Relaxed structures: La4Ga3Sn

In La4Ga3Sn, every La atom was replaced by Y, Pr, Sm or Gd. Each began in the structure of La4Ga3Sn, and the atoms and the lattice relaxed within its symmetry.

La4Ga3Sn (Pmm2), relaxed in r2SCAN (VASP):
{"group": "Pmm2", "cell": {"a": 4.301, "b": 4.673, "c": 11.64}, "sites": [["Ga", "1a", 0, 0, 0.2874], ["Ga", "1b", 0, 0.5, 0.7727], ["Ga", "1c", 0.5, 0, 0.4224], ["La", "1a", 0, 0, 0.998], ["La", "1b", 0, 0.5, 0.4897], ["La", "1c", 0.5, 0, 0.7086], ["La", "1d", 0.5, 0.5, 0.2246], ["Sn", "1d", 0.5, 0.5, 0.9264]]}

La4Ga3Sn (Pmm2), relaxed in PBEsol (VASP):
{"group": "Pmm2", "cell": {"a": 4.231, "b": 4.559, "c": 11.553}, "sites": [["Ga", "1a", 0, 0, 0.2879], ["Ga", "1b", 0, 0.5, 0.7737], ["Ga", "1c", 0.5, 0, 0.4218], ["La", "1a", 0, 0, 0.0019], ["La", "1b", 0, 0.5, 0.493], ["La", "1c", 0.5, 0, 0.7056], ["La", "1d", 0.5, 0.5, 0.2208], ["Sn", "1d", 0.5, 0.5, 0.9251]]}

La4Ga3Sn (Pmm2), relaxed in optPBE-vdW (VASP):
{"group": "Pmm2", "cell": {"a": 4.321, "b": 4.666, "c": 11.688}, "sites": [["Ga", "1a", 0, 0, 0.2849], ["Ga", "1b", 0, 0.5, 0.7714], ["Ga", "1c", 0.5, 0, 0.4241], ["La", "1a", 0, 0, 0.9997], ["La", "1b", 0, 0.5, 0.4914], ["La", "1c", 0.5, 0, 0.7075], ["La", "1d", 0.5, 0.5, 0.2231], ["Sn", "1d", 0.5, 0.5, 0.9277]]}

Y4Ga3Sn (Pmm2), relaxed in PBEsol (VASP):
{"group": "Pmm2", "cell": {"a": 4.06, "b": 4.351, "c": 10.883}, "sites": [["Ga", "1a", 0, 0, 0.279], ["Ga", "1b", 0, 0.5, 0.7659], ["Ga", "1c", 0.5, 0, 0.4302], ["Sn", "1d", 0.5, 0.5, 0.9325], ["Y", "1a", 0, 0, 0.9995], ["Y", "1b", 0, 0.5, 0.4913], ["Y", "1c", 0.5, 0, 0.7094], ["Y", "1d", 0.5, 0.5, 0.222]]}

Y4Ga3Sn (Pmm2), relaxed in optPBE-vdW (VASP):
{"group": "Pmm2", "cell": {"a": 4.116, "b": 4.422, "c": 11.019}, "sites": [["Ga", "1a", 0, 0, 0.2769], ["Ga", "1b", 0, 0.5, 0.7637], ["Ga", "1c", 0.5, 0, 0.4321], ["Sn", "1d", 0.5, 0.5, 0.9342], ["Y", "1a", 0, 0, 0.9989], ["Y", "1b", 0, 0.5, 0.4906], ["Y", "1c", 0.5, 0, 0.7103], ["Y", "1d", 0.5, 0.5, 0.2231]]}
